Relaxed structures from a DFT study of In on Hf's site in HfSiO4 (I41/amd)

They can include metastable forms and reference structures, such as a clean host or a free molecule. Learned potentials proposed many of the starting structures, and made any amorphous part.

A periodic cell (Hf15InO64Si16, charge -1), relaxed in r2SCAN:
96
Lattice="6.5812 -6.5812 5.9708 6.5812 6.5812 5.9708 -6.5812 -6.5812 5.9708" pbc="T T T"
O -1.22 -1.649 2.661
O 1.22 -1.646 2.66
Si 0 -1.647 3.733
Hf 3.292 1.647 3.729
O 3.292 -2.861 4.144
O 3.294 -0.431 4.145
O 0.001 -2.868 4.805
O 0 -0.425 4.803
Hf -0.001 -4.939 5.225
Si 3.284 -1.646 5.231
O -4.501 -4.942 5.634
O -2.072 -4.933 5.643
O 2.073 -4.934 5.641
O 4.5 -4.939 5.632
O 2.073 1.641 5.641
O 4.501 1.65 5.632
O 2.046 -1.645 6.287
O 4.46 -1.649 6.338
Si -3.292 -4.936 6.718
Si 3.292 -4.936 6.717
Hf -0.002 -1.645 6.717
In 6.583 -1.648 6.717
Si 3.291 1.643 6.717
Hf 6.582 4.935 6.715
O -0.001 -6.148 7.137
O 6.582 -3.768 7.096
O 0.002 -3.72 7.127
O 6.579 0.476 7.096
O 6.581 2.889 7.148
O 6.58 -6.182 7.15
O -3.294 -6.156 7.792
O 3.294 -6.155 7.793
O -3.287 -3.726 7.802
O 3.284 -3.728 7.803
O 3.289 0.434 7.801
O 3.293 2.861 7.794
Hf -3.29 -8.228 8.207
Hf 3.289 -8.227 8.21
Si -0.001 -4.93 8.213
Si 6.582 -4.943 8.205
Hf 3.31 -1.647 8.206
Si 6.582 1.652 8.204
O -1.221 -8.227 8.597
O 1.219 -8.223 8.595
O -1.218 -1.646 8.623
O 1.217 -1.645 8.622
O 5.321 -1.647 8.719
O 7.841 -1.647 8.719
O -1.223 -4.917 9.28
O 1.223 -4.919 9.279
O 5.366 -4.933 9.29
O 7.796 -4.935 9.291
O 5.366 1.643 9.29
O 7.796 1.642 9.291
Si 0 -8.228 9.682
Hf 3.289 -4.935 9.706
Si 0 -1.647 9.702
Si 6.581 -1.647 9.724
Hf 3.287 1.642 9.706
Hf 9.875 1.641 9.699
O 3.285 -9.442 10.114
O 3.29 -7.013 10.114
O 3.268 -2.869 10.126
O 9.893 -2.868 10.124
O 3.271 -0.424 10.126
O 9.893 -0.425 10.125
O 0.003 -9.489 10.684
O -0.003 -6.968 10.689
O 0 -2.865 10.78
O 6.582 -2.867 10.811
O -0.001 -0.43 10.783
O 6.582 -0.426 10.809
Hf 0.002 -11.499 11.201
Si 3.297 -8.227 11.201
Hf 0.002 -4.956 11.2
Hf 6.58 -4.936 11.196
Si 3.284 -1.646 11.193
Si 9.879 -1.647 11.193
O 2.08 -4.934 11.604
O 4.509 -4.939 11.613
O 2.121 -8.225 12.307
O 4.536 -8.23 12.256
O 2.074 -1.646 12.279
O 4.503 -1.646 12.267
O 8.66 -1.647 12.267
O 11.088 -1.648 12.28
Si 3.29 -4.938 12.688
Hf 6.581 -1.646 12.688
O 6.58 -6.153 13.094
O 6.583 -3.724 13.11
O 3.295 -6.148 13.772
O 3.286 -3.718 13.763
Hf 3.27 -8.227 14.171
Si 6.581 -4.944 14.183
O 7.804 -4.962 15.249
O 5.359 -4.958 15.251

A periodic cell (Hf15InO64Si16, charge +1), relaxed in r2SCAN:
96
Lattice="6.5812 -6.5812 5.9708 6.5812 6.5812 5.9708 -6.5812 -6.5812 5.9708" pbc="T T T"
O -1.196 -1.694 2.637
O 1.233 -1.659 2.698
Si -0.012 -1.667 3.743
Hf 3.285 1.625 3.749
O 3.3 -2.848 4.146
O 3.26 -0.428 4.153
O -0.074 -2.868 4.84
O -0.083 -0.456 4.83
Hf -0.011 -4.951 5.218
Si 3.233 -1.641 5.234
O -4.505 -4.916 5.642
O -2.077 -4.919 5.647
O 2.062 -4.874 5.626
O 4.499 -4.921 5.629
O 4.517 1.618 5.634
O 2.079 1.641 5.652
O 1.992 -1.663 6.284
O 4.405 -1.593 6.344
Si -3.295 -4.909 6.728
Si 3.283 -4.904 6.703
Hf -0.015 -1.661 6.706
Si 3.304 1.635 6.724
Hf 6.619 4.926 6.748
In 6.399 -1.745 6.868
O 6.542 0.438 7.05
O 0.049 -6.161 7.13
O 6.615 -3.802 7.113
O 6.598 2.856 7.135
O 6.582 -6.204 7.161
O -0.065 -3.723 7.159
O 3.273 -6.137 7.748
O -3.273 -6.131 7.808
O -3.326 -3.69 7.818
O 3.298 -3.697 7.8
O 3.264 0.432 7.819
O 3.334 2.858 7.79
Hf 3.346 -8.22 8.139
Hf -3.279 -8.212 8.234
Si 0.012 -4.955 8.219
Si 6.597 -4.976 8.225
Hf 3.275 -1.625 8.242
Si 6.567 1.607 8.191
O 1.272 -8.383 8.54
O 1.214 -1.656 8.613
O 7.845 -1.664 8.633
O -1.198 -1.646 8.626
O -1.164 -8.115 8.699
O 5.317 -1.66 8.761
O -1.172 -5.045 9.345
O 7.802 -4.98 9.315
O 1.234 -4.893 9.287
O 5.378 -4.916 9.296
O 5.358 1.609 9.284
O 7.783 1.623 9.278
Si 0.105 -8.402 9.64
Hf 3.314 -4.88 9.682
Si 6.617 -1.659 9.725
Si 0.025 -1.644 9.708
Hf 3.28 1.645 9.708
Hf 9.861 1.67 9.702
O 3.412 -6.96 9.981
O 3.234 -9.418 10.101
O 9.937 -2.865 10.146
O 3.276 -2.843 10.143
O 3.266 -0.412 10.148
O 9.909 -0.423 10.145
O 0.641 -7.111 10.702
O -0.077 -9.509 10.758
O 0.012 -2.86 10.789
O 6.642 -2.874 10.806
O 0.023 -0.447 10.795
O 6.636 -0.438 10.797
Si 3.219 -8.126 11.044
Hf -0.006 -11.554 11.217
Hf 0.035 -4.863 11.228
Hf 6.577 -4.947 11.207
Si 3.31 -1.629 11.223
Si 9.913 -1.643 11.216
O 2.092 -4.913 11.603
O 4.511 -4.948 11.619
O 1.631 -7.751 11.669
O 4.156 -8.205 12.337
O 2.102 -1.642 12.315
O 4.535 -1.635 12.299
O 8.688 -1.645 12.26
O 11.131 -1.643 12.276
Si 3.296 -4.936 12.7
Hf 6.614 -1.656 12.664
O 6.568 -6.178 13.1
O 6.542 -3.734 13.117
O 3.232 -6.164 13.777
O 3.318 -3.716 13.781
Si 6.565 -4.963 14.185
Hf 3.337 -8.211 14.321
O 5.347 -4.994 15.258
O 7.786 -4.941 15.261

A periodic cell (Hf15InO64Si16, charge -3), relaxed in r2SCAN:
96
Lattice="6.5812 -6.5812 5.9708 6.5812 6.5812 5.9708 -6.5812 -6.5812 5.9708" pbc="T T T"
O -1.241 -1.643 2.69
O 1.241 -1.644 2.69
Si 0 -1.645 3.732
Hf 3.297 1.651 3.73
O 3.286 -2.863 4.127
O 3.288 -0.43 4.128
O 0 -2.887 4.772
O 0.002 -0.406 4.775
Hf -0.001 -4.933 5.232
Si 3.2 -1.647 5.213
O -4.497 -4.934 5.623
O 4.495 -4.936 5.621
O 4.496 1.643 5.621
O -2.074 -4.925 5.653
O 2.073 -4.925 5.652
O 2.074 1.633 5.652
O 1.92 -1.647 6.195
O 4.269 -1.649 6.385
Si -3.301 -4.928 6.718
Si 3.3 -4.928 6.717
Hf 0.001 -1.645 6.725
In 6.583 -1.645 6.717
Si 3.3 1.634 6.717
Hf 6.583 4.938 6.71
O 6.579 0.669 7.048
O 6.577 -3.956 7.051
O 0 -3.723 7.108
O 6.583 -6.305 7.238
O 0 -6.146 7.15
O 6.58 3.019 7.245
O -3.302 -6.155 7.781
O 3.301 -6.154 7.782
O -3.291 -3.732 7.813
O 3.292 -3.733 7.813
O 3.292 0.438 7.812
O 3.304 2.86 7.782
Hf -3.296 -8.228 8.202
Hf 3.295 -8.228 8.204
Si 6.581 -5.027 8.222
Si 0 -4.918 8.211
Hf 3.333 -1.648 8.215
Si 6.581 1.737 8.222
O -1.23 -8.228 8.559
O 1.229 -8.229 8.559
O -1.22 -1.647 8.626
O 1.22 -1.647 8.626
O 5.212 -1.646 8.929
O 7.951 -1.646 8.931
O -1.244 -4.857 9.244
O 1.243 -4.857 9.243
O 5.364 -4.943 9.307
O 7.798 -4.94 9.308
O 5.364 1.647 9.307
O 7.797 1.646 9.307
Si 0 -8.228 9.649
Hf 3.283 -4.929 9.704
Si 0 -1.646 9.702
Hf 3.281 1.636 9.704
Hf 9.88 1.636 9.7
Si 6.581 -1.647 9.756
O 3.296 -9.445 10.096
O 3.293 -7.01 10.098
O 3.212 -2.889 10.161
O 9.951 -2.889 10.161
O 3.212 -0.403 10.162
O 9.951 -0.403 10.162
O -0.002 -9.597 10.475
O 0 -6.857 10.473
O -0.001 -2.866 10.78
O 6.58 -2.876 10.846
O -0.001 -0.426 10.779
O 6.581 -0.418 10.847
Hf 0 -11.476 11.193
Si 3.383 -8.228 11.182
Hf 0.001 -4.98 11.189
Hf 6.58 -4.942 11.203
Si 3.272 -1.646 11.193
Si 9.891 -1.647 11.194
O 2.084 -4.938 11.593
O 4.507 -4.95 11.624
O 4.664 -8.226 12.162
O 2.077 -1.647 12.296
O 4.499 -1.647 12.255
O 8.663 -1.647 12.255
O 11.085 -1.647 12.297
O 2.314 -8.233 12.356
Si 3.28 -4.947 12.688
Hf 6.58 -1.648 12.688
O 6.582 -6.15 13.079
O 6.581 -3.729 13.121
O 3.288 -6.144 13.782
O 3.278 -3.72 13.753
Hf 3.247 -8.229 14.184
Si 6.581 -4.956 14.183
O 5.338 -5.016 15.215
O 7.824 -5.015 15.214

A periodic cell (Hf15InO64Si16, charge -2, atomic moments summing to 0.8 μB), relaxed in r2SCAN:
96
Lattice="6.5812 -6.5812 5.9708 6.5812 6.5812 5.9708 -6.5812 -6.5812 5.9708" pbc="T T T"
O -1.228 -1.646 2.672
O 1.228 -1.646 2.672
Si 0 -1.646 3.732
Hf 3.294 1.649 3.729
O 3.283 -2.861 4.134
O 3.284 -0.431 4.135
O 0 -2.875 4.791
O 0 -0.419 4.793
Hf -0.001 -4.936 5.23
Si 3.236 -1.646 5.221
O -4.498 -4.939 5.628
O -2.072 -4.93 5.647
O 2.073 -4.93 5.646
O 4.498 -4.94 5.627
O 2.073 1.638 5.647
O 4.498 1.647 5.627
O 1.983 -1.646 6.251
O 4.362 -1.646 6.359
Si -3.296 -4.933 6.718
Si 3.295 -4.933 6.717
Hf 0 -1.645 6.724
In 6.582 -1.647 6.718
Si 3.295 1.64 6.717
Hf 6.583 4.936 6.71
O 0 -6.148 7.146
O 6.581 -3.865 7.077
O 0 -3.722 7.118
O 6.58 0.573 7.075
O 6.581 -6.244 7.184
O 6.581 2.953 7.185
O -3.297 -6.156 7.787
O 3.296 -6.155 7.787
O -3.288 -3.729 7.807
O 3.288 -3.73 7.807
O 3.288 0.437 7.807
O 3.298 2.862 7.788
Hf -3.292 -8.228 8.203
Hf 3.292 -8.227 8.205
Si 6.582 -4.992 8.214
Si 0 -4.925 8.213
Hf 3.323 -1.647 8.206
Si 6.581 1.699 8.213
O -1.226 -8.227 8.574
O 1.225 -8.228 8.573
O -1.22 -1.647 8.626
O 1.219 -1.647 8.625
O 5.269 -1.646 8.824
O 7.893 -1.646 8.825
O -1.233 -4.889 9.265
O 1.232 -4.888 9.264
O 5.365 -4.946 9.3
O 7.797 -4.945 9.301
O 5.365 1.651 9.3
O 7.796 1.651 9.3
Si 0 -8.228 9.659
Hf 3.286 -4.931 9.704
Si 0 -1.646 9.702
Si 6.581 -1.647 9.746
Hf 3.284 1.639 9.705
Hf 9.877 1.639 9.7
O 3.3 -9.443 10.104
O 3.298 -7.012 10.105
O 3.243 -2.878 10.14
O 9.92 -2.878 10.14
O 3.243 -0.414 10.141
O 9.92 -0.414 10.141
O -0.001 -9.539 10.581
O 0 -6.915 10.579
O -0.001 -2.866 10.78
O 6.581 -2.872 10.831
O -0.001 -0.427 10.78
O 6.581 -0.422 10.832
Hf 0.001 -11.486 11.201
Si 3.346 -8.228 11.191
Hf 0.002 -4.97 11.2
Hf 6.58 -4.938 11.201
Si 3.278 -1.646 11.191
Si 9.884 -1.646 11.192
O 2.083 -4.934 11.599
O 4.509 -4.944 11.618
O 4.599 -8.227 12.22
O 2.219 -8.229 12.328
O 2.076 -1.647 12.287
O 4.501 -1.646 12.259
O 8.661 -1.647 12.26
O 11.086 -1.647 12.287
Si 3.286 -4.942 12.688
Hf 6.58 -1.648 12.688
O 6.582 -6.152 13.089
O 6.581 -3.727 13.116
O 3.293 -6.145 13.777
O 3.283 -3.719 13.758
Hf 3.257 -8.228 14.173
Si 6.581 -4.949 14.184
O 5.349 -4.985 15.236
O 7.813 -4.984 15.235

A periodic cell (Hf15InO64Si16, charge -3), relaxed in r2SCAN:
96
Lattice="6.5812 -6.5812 5.9708 6.5812 6.5812 5.9708 -6.5812 -6.5812 5.9708" pbc="T T T"
O -1.236 -1.667 2.617
O 1.22 -1.657 2.61
Si -0.002 -2.519 3.338
Hf 3.274 1.651 3.76
O 3.259 -2.859 4.163
O 3.283 -0.425 4.155
O -0.004 -2.884 4.931
O -0.01 -0.382 4.958
Si 3.281 -1.637 5.239
Hf -0.008 -4.985 5.29
O 4.47 1.636 5.627
O -4.512 -4.92 5.666
O -2.086 -4.938 5.695
O 2.068 -4.942 5.699
O 4.493 -4.922 5.665
O 2.065 1.666 5.668
O 2.079 -1.653 6.319
O 4.468 -1.622 6.343
Hf -0.007 -1.556 6.619
Hf 6.571 5.01 6.628
Si 3.286 1.649 6.734
Si -3.31 -4.925 6.751
Si 3.293 -4.926 6.753
In 6.574 -1.489 6.792
O 6.541 2.947 6.902
O 6.57 -6.12 7.132
O 6.572 -3.708 7.141
O -0.01 -6.146 7.177
O -0.009 -3.704 7.164
O 6.585 0.669 7.175
O -3.315 -6.148 7.815
O 3.299 -6.148 7.819
O -3.308 -3.716 7.829
O 3.293 -3.714 7.827
O 3.257 0.441 7.813
O 3.325 2.869 7.807
Hf -3.328 -8.216 8.222
Hf 3.313 -8.216 8.221
Si -0.008 -4.905 8.238
Si 6.572 -4.914 8.228
Hf 3.293 -1.631 8.213
Si 6.574 1.979 8.322
O -1.234 -8.201 8.638
O 1.217 -8.202 8.636
O -1.246 -1.582 8.613
O 1.232 -1.579 8.613
O 5.314 -1.615 8.738
O 7.835 -1.621 8.743
O -1.242 -4.917 9.291
O 1.227 -4.916 9.29
O 5.348 -4.931 9.299
O 7.797 -4.931 9.297
O 5.312 1.492 9.36
O 7.831 1.479 9.368
Si -0.007 -1.579 9.649
Si -0.007 -8.195 9.718
Hf 3.289 -4.927 9.729
Hf 3.307 1.634 9.733
Hf 9.836 1.632 9.736
Si 6.573 -1.649 9.754
O 3.3 -9.438 10.131
O 3.279 -7.004 10.131
O 3.274 -2.86 10.136
O 9.879 -2.864 10.141
O 3.261 -0.417 10.144
O 9.887 -0.42 10.14
O -0.008 -9.453 10.718
O -0.008 -6.95 10.749
O -0.004 -2.807 10.691
O 6.57 -2.867 10.825
O -0.009 -0.37 10.755
O 6.569 -0.458 10.873
Hf -0.01 -11.431 11.228
Si 3.284 -8.219 11.211
Hf 6.572 -5.053 11.228
Hf -0.011 -4.904 11.228
Si 3.287 -1.641 11.2
Si 9.859 -1.64 11.2
O 2.089 -4.927 11.599
O 4.495 -4.914 11.639
O 2.098 -8.207 12.316
O 4.487 -8.238 12.289
O 2.065 -1.616 12.257
O 4.486 -1.647 12.294
O 8.656 -1.646 12.291
O 11.078 -1.604 12.26
Si 3.275 -4.93 12.705
Hf 6.573 -1.663 12.71
O 6.572 -6.109 13.195
O 6.57 -3.679 13.167
O 3.305 -6.142 13.78
O 3.234 -3.714 13.783
Hf 3.274 -8.214 14.186
Si 6.571 -4.886 14.24
O 5.339 -4.897 15.292
O 7.803 -4.896 15.292

A periodic cell (Hf41InO168Si42, charge -1), relaxed in r2SCAN:
252
Lattice="-13.1625 0 5.9708 -6.5812 -13.1625 0 3.2906 3.2906 14.927" pbc="T T T"
O -4.454 -8.226 0.369
Si -3.29 -4.935 0.747
O -6.581 -10.356 1.124
O -6.58 -12.766 1.177
O -9.868 -12.737 1.823
O -3.279 -6.143 1.835
O -3.293 -3.716 1.824
Si -6.581 -11.528 2.235
Si -6.581 -4.924 2.235
Hf -3.29 -1.645 2.24
O -7.845 -8.227 2.749
O -5.317 -8.227 2.749
O -1.218 -1.654 2.655
O -5.362 -1.634 2.655
O -11.948 -11.523 3.32
O -7.795 -11.52 3.324
O -7.795 -4.932 3.324
O -5.368 -4.933 3.324
Hf -9.87 -11.511 3.73
Si -6.581 -8.227 3.75
Hf -9.87 -4.942 3.731
Hf -3.294 -4.941 3.732
Si -6.58 -1.642 3.731
O -9.871 -2.864 4.144
O -3.29 -2.862 4.145
O -3.288 -0.427 4.145
O -9.898 -9.451 4.16
O -9.899 -7.002 4.16
O -3.264 -7.002 4.16
O -13.152 -9.444 4.809
O -6.581 -9.443 4.842
O -13.152 -7.008 4.809
O -6.582 -7.01 4.841
O -6.581 -2.859 4.81
O -6.583 -0.427 4.814
O -0.001 -0.431 4.812
Hf -13.162 -11.514 5.224
Hf -6.581 -11.509 5.225
Si -9.879 -8.227 5.226
Hf -13.163 -4.937 5.225
Hf -6.581 -4.943 5.225
Si -9.871 -1.647 5.223
Si -3.29 -1.645 5.223
O -17.659 -11.528 5.629
O -15.232 -11.516 5.641
O -11.09 -11.523 5.641
O -8.655 -11.517 5.64
O -11.091 -4.929 5.641
O -8.656 -4.934 5.64
O -4.506 -4.933 5.64
O -2.072 -4.929 5.641
O -15.206 -8.227 6.287
O -11.088 -8.227 6.315
O -8.662 -8.226 6.307
O -4.5 -8.228 6.308
O -11.085 -1.651 6.304
O -8.655 -1.646 6.303
O -4.506 -1.643 6.303
O -2.073 -1.645 6.304
Si -16.452 -11.518 6.717
Si -9.872 -11.517 6.717
Hf -13.164 -8.226 6.722
Hf -6.581 -8.225 6.717
Si -9.873 -4.935 6.718
Si -3.29 -4.934 6.718
Hf -13.163 -1.644 6.713
Hf -6.581 -1.646 6.714
O -13.159 -10.303 7.132
O -6.582 -10.302 7.139
O -13.159 -6.152 7.133
O -6.586 -6.151 7.137
O -13.163 -3.721 7.13
O -6.585 -3.717 7.129
O -6.582 0.427 7.132
O 0.002 0.427 7.131
O -16.442 -10.31 7.806
O -9.873 -10.302 7.798
O -9.875 -6.15 7.798
O -3.29 -6.152 7.796
O -9.872 -3.719 7.799
O -3.291 -3.716 7.796
O -9.873 0.425 7.794
O -3.291 0.429 7.795
Si -13.162 -11.518 8.211
Hf -16.474 -8.226 8.209
Hf -9.873 -8.226 8.209
Hf -3.292 -8.226 8.21
Si -13.162 -4.935 8.21
Si -6.584 -4.932 8.21
Hf -9.873 -1.645 8.21
Hf -3.291 -1.646 8.21
Si 0 1.642 8.212
O -14.378 -8.228 8.619
O -11.944 -8.227 8.632
O -7.801 -8.226 8.624
O -5.365 -8.228 8.624
O -11.943 -1.655 8.627
O -7.798 -1.645 8.621
O -5.366 -1.643 8.621
O -1.214 -1.644 8.621
O -18.53 -11.521 9.295
O -14.377 -11.522 9.292
O -11.945 -11.517 9.289
O -14.376 -4.931 9.292
O -11.945 -4.935 9.289
O -7.8 -4.931 9.291
O -5.366 -4.93 9.283
O -1.217 1.639 9.291
O 1.217 1.642 9.291
Hf -16.456 -11.511 9.702
Si -13.168 -8.227 9.702
Si -6.583 -8.227 9.702
Hf -9.87 -4.936 9.705
Hf -3.291 -4.936 9.703
Si -13.162 -1.647 9.702
Si -6.582 -1.644 9.701
Si 0.001 -1.645 9.702
Hf -3.29 1.645 9.702
O -16.428 -9.451 10.131
O -9.871 -9.444 10.117
O -9.872 -7.009 10.118
O -3.289 -7.017 10.113
O -9.871 -2.861 10.117
O -3.291 -2.853 10.112
O -9.87 -0.428 10.115
O -3.291 -0.426 10.107
O -13.165 -9.443 10.784
O -6.589 -9.446 10.779
O -13.165 -7.011 10.783
O -6.583 -7.011 10.78
O -13.161 -2.862 10.784
O -6.583 -2.86 10.78
O -6.586 -0.426 10.778
O 0.007 -0.427 10.779
Si -16.446 -8.226 11.197
Si -9.871 -8.227 11.196
Si -3.29 -8.233 11.194
Hf -13.165 -4.936 11.195
Hf -6.574 -4.936 11.195
Si -9.87 -1.643 11.195
Si -3.291 -1.638 11.194
Hf -6.583 1.644 11.195
Hf 0 1.645 11.196
O -17.669 -11.521 11.61
O -15.235 -11.523 11.611
O -11.09 -4.935 11.606
O -8.658 -4.935 11.61
O -4.507 -4.935 11.579
O -2.074 -4.935 11.578
O -4.507 1.644 11.608
O -2.076 1.644 11.608
O 2.076 1.648 11.608
O -4.516 -8.253 12.259
O -15.234 -8.227 12.284
O -11.089 -8.228 12.273
O -8.655 -8.226 12.276
O -11.088 -1.643 12.273
O -8.655 -1.644 12.276
O -4.515 -1.619 12.26
O -2.066 -1.618 12.26
Hf -13.163 -8.226 12.689
Hf -6.575 -8.223 12.688
Si -9.876 -4.936 12.688
Si -3.29 -4.936 12.671
Hf -13.162 -1.645 12.686
Hf -6.575 -1.648 12.688
Hf -0.006 -1.649 12.689
Si -9.872 1.643 12.688
Si -3.291 1.642 12.689
O -13.162 -10.3 13.102
O -6.587 -10.302 13.099
O -13.158 -6.151 13.099
O -6.585 -6.149 13.096
O -13.157 -3.719 13.1
O -6.584 -3.722 13.096
O -6.586 0.431 13.099
O 0.005 0.43 13.098
O -3.29 -6.2 13.671
O -3.291 -3.672 13.672
O -16.452 -10.303 13.766
O -9.873 -10.298 13.763
O -9.884 -6.154 13.764
O -9.883 -3.717 13.764
O -9.871 0.427 13.769
O -3.291 0.431 13.771
Hf -9.871 -8.225 14.181
Hf -3.29 -8.206 14.182
Si -13.16 -4.935 14.179
Si -6.593 -4.935 14.185
Hf -3.29 -1.666 14.183
Hf -9.871 -1.648 14.181
Si -6.582 1.645 14.18
Si 0 1.645 14.179
O -14.377 -8.229 14.595
O -11.946 -8.227 14.592
O -7.802 -8.225 14.596
O -5.374 -8.237 14.584
O -11.946 -1.644 14.592
O -7.802 -1.647 14.596
O -5.374 -1.634 14.585
O -1.206 -1.635 14.585
O -7.831 -4.934 15.241
O -14.38 -4.934 15.25
O -11.947 -4.936 15.262
O -5.42 -4.936 15.296
O -7.799 1.644 15.259
O -5.367 1.648 15.259
O -1.216 1.65 15.259
O 1.215 1.641 15.259
Si -13.161 -8.227 15.674
Si -6.582 -8.227 15.673
Hf -9.872 -4.936 15.679
In -3.292 -4.936 15.675
Si -6.582 -1.644 15.673
Hf -9.872 1.647 15.673
Hf -3.29 1.645 15.67
O -16.451 -9.446 16.078
O -9.873 -9.441 16.085
O -9.876 -7.011 16.088
O -9.876 -2.858 16.087
O -3.291 -2.807 16.052
O -9.873 -0.428 16.088
O -3.29 -0.396 16.104
O -13.156 -9.445 16.75
O -13.16 -7.011 16.751
O -6.593 -7.019 16.762
O -13.161 -2.861 16.75
O -6.593 -2.852 16.762
O -6.58 -0.424 16.75
Si -9.874 -8.227 17.167
Hf -13.169 -4.936 17.166
Hf -6.561 -4.936 17.165
Si -9.874 -1.644 17.168
Hf -6.579 1.646 17.167
O -11.088 -4.935 17.583
O -8.655 -4.935 17.573
O -8.655 1.645 17.579
O -4.508 1.654 17.582
O -15.229 -8.253 18.231
O -11.09 -8.227 18.247
O -11.09 -1.646 18.246
O -8.657 -1.639 18.246
Hf -13.168 -8.224 18.66
Si -9.865 -4.935 18.657
Si -9.871 1.65 18.66
O -13.161 -6.15 19.068
O -13.161 -3.722 19.067
O -6.577 2.859 19.071
O -9.873 0.427 19.734
O -9.871 2.86 19.743
Si -13.153 -4.936 20.156
O -11.942 -1.647 20.567
